Relaxed structures: K2LiAg3V2O8

Biaxial strain was applied to K2LiAg3V2O8 in the (001) plane. Positive strain is tensile. The atoms and the rest of the lattice relaxed, so that the only stress is the imposed one.

K2LiAg3V2O8 (P-4), relaxed in r2SCAN (VASP):
{"group": "P-4", "cell": {"a": 5.642, "c": 7.35}, "sites": [["Ag", "1a", 0, 0, 0], ["Ag", "1c", 0.5, 0.5, 0], ["Ag", "1d", 0.5, 0.5, 0.5], ["K", "2g", 0, 0.5, 0.2528], ["Li", "1b", 0, 0, 0.5], ["O", "4h", 0.1583, 0.3048, 0.5981], ["O", "4h", 0.1807, 0.6727, 0.8691], ["V", "2g", 0, 0.5, 0.7326]]}

K2LiAg3V2O8 (P-4), -2% biaxial strain in the (001) plane, relaxed in r2SCAN (VASP):
{"group": "P-4", "cell": {"a": 5.529, "c": 7.681}, "sites": [["Ag", "1a", 0, 0, 0], ["Ag", "1c", 0.5, 0.5, 0], ["Ag", "1d", 0.5, 0.5, 0.5], ["K", "2g", 0, 0.5, 0.2624], ["Li", "1b", 0, 0, 0.5], ["O", "4h", 0.1593, 0.3008, 0.6017], ["O", "4h", 0.185, 0.6757, 0.8617], ["V", "2g", 0, 0.5, 0.7316]]}

K2LiAg3V2O8 (P-4), -2% biaxial strain in the (001) plane, relaxed in PBEsol (VASP):
{"group": "P-4", "cell": {"a": 5.461, "c": 7.734}, "sites": [["Ag", "1a", 0, 0, 0], ["Ag", "1c", 0.5, 0.5, 0], ["Ag", "1d", 0.5, 0.5, 0.5], ["K", "2g", 0, 0.5, 0.2646], ["Li", "1b", 0, 0, 0.5], ["O", "4h", 0.1624, 0.3008, 0.6031], ["O", "4h", 0.1864, 0.679, 0.8628], ["V", "2g", 0, 0.5, 0.7332]]}

K2LiAg3V2O8 (P-4), -1% biaxial strain in the (001) plane, relaxed in r2SCAN (VASP):
{"group": "P-4", "cell": {"a": 5.585, "c": 7.514}, "sites": [["Ag", "1a", 0, 0, 0], ["Ag", "1c", 0.5, 0.5, 0], ["Ag", "1d", 0.5, 0.5, 0.5], ["K", "2g", 0, 0.5, 0.2575], ["Li", "1b", 0, 0, 0.5], ["O", "4h", 0.1588, 0.3027, 0.5999], ["O", "4h", 0.1829, 0.6742, 0.8652], ["V", "2g", 0, 0.5, 0.732]]}

K2LiAg3V2O8 (P-4), -1% biaxial strain in the (001) plane, relaxed in PBEsol (VASP):
{"group": "P-4", "cell": {"a": 5.517, "c": 7.566}, "sites": [["Ag", "1a", 0, 0, 0], ["Ag", "1c", 0.5, 0.5, 0], ["Ag", "1d", 0.5, 0.5, 0.5], ["K", "2g", 0, 0.5, 0.2606], ["Li", "1b", 0, 0, 0.5], ["O", "4h", 0.1619, 0.3027, 0.6012], ["O", "4h", 0.1845, 0.6776, 0.8661], ["V", "2g", 0, 0.5, 0.7336]]}

K2LiAg3V2O8 (P-4), +1% biaxial strain in the (001) plane, relaxed in r2SCAN (VASP):
{"group": "P-4", "cell": {"a": 5.698, "c": 7.211}, "sites": [["Ag", "1a", 0, 0, 0], ["Ag", "1c", 0.5, 0.5, 0], ["Ag", "1d", 0.5, 0.5, 0.5], ["K", "2g", 0, 0.5, 0.2489], ["Li", "1b", 0, 0, 0.5], ["O", "4h", 0.1576, 0.307, 0.5964], ["O", "4h", 0.1787, 0.6713, 0.8727], ["V", "2g", 0, 0.5, 0.7333]]}

K2LiAg3V2O8 (P-4), +1% biaxial strain in the (001) plane, relaxed in PBEsol (VASP):
{"group": "P-4", "cell": {"a": 5.628, "c": 7.251}, "sites": [["Ag", "1a", 0, 0, 0], ["Ag", "1c", 0.5, 0.5, 0], ["Ag", "1d", 0.5, 0.5, 0.5], ["K", "2g", 0, 0.5, 0.252], ["Li", "1b", 0, 0, 0.5], ["O", "4h", 0.1607, 0.3068, 0.5974], ["O", "4h", 0.1804, 0.6745, 0.8733], ["V", "2g", 0, 0.5, 0.7346]]}

K2LiAg3V2O8 (P-4), +2% biaxial strain in the (001) plane, relaxed in r2SCAN (VASP):
{"group": "P-4", "cell": {"a": 5.755, "c": 7.1}, "sites": [["Ag", "1a", 0, 0, 0], ["Ag", "1c", 0.5, 0.5, 0], ["Ag", "1d", 0.5, 0.5, 0.5], ["K", "2g", 0, 0.5, 0.2466], ["Li", "1b", 0, 0, 0.5], ["O", "4h", 0.1567, 0.3091, 0.5951], ["O", "4h", 0.177, 0.6697, 0.8759], ["V", "2g", 0, 0.5, 0.734]]}

K2LiAg3V2O8 (P-4), +2% biaxial strain in the (001) plane, relaxed in PBEsol (VASP):
{"group": "P-4", "cell": {"a": 5.684, "c": 7.121}, "sites": [["Ag", "1a", 0, 0, 0], ["Ag", "1c", 0.5, 0.5, 0], ["Ag", "1d", 0.5, 0.5, 0.5], ["K", "2g", 0, 0.5, 0.249], ["Li", "1b", 0, 0, 0.5], ["O", "4h", 0.1599, 0.3091, 0.5958], ["O", "4h", 0.1785, 0.6731, 0.8769], ["V", "2g", 0, 0.5, 0.7353]]}

K2LiAg3V2O8 (P-4), +2% biaxial strain in the (001) plane, other dimensions held, relaxed in r2SCAN (VASP):
{"group": "P-4", "cell": {"a": 5.755, "c": 7.349}, "sites": [["Ag", "1a", 0, 0, 0], ["Ag", "1c", 0.5, 0.5, 0], ["Ag", "1d", 0.5, 0.5, 0.5], ["K", "2g", 0, 0.5, 0.2516], ["Li", "1b", 0, 0, 0.5], ["O", "4h", 0.1567, 0.3098, 0.5996], ["O", "4h", 0.1778, 0.6697, 0.8719], ["V", "2g", 0, 0.5, 0.7349]]}

K2LiAg3V2O8 (P-4), +2% biaxial strain in the (001) plane, other dimensions held, relaxed in PBEsol (VASP):
{"group": "P-4", "cell": {"a": 5.684, "c": 7.399}, "sites": [["Ag", "1a", 0, 0, 0], ["Ag", "1c", 0.5, 0.5, 0], ["Ag", "1d", 0.5, 0.5, 0.5], ["K", "2g", 0, 0.5, 0.2547], ["Li", "1b", 0, 0, 0.5], ["O", "4h", 0.1601, 0.3099, 0.6007], ["O", "4h", 0.1793, 0.6732, 0.8723], ["V", "2g", 0, 0.5, 0.7362]]}
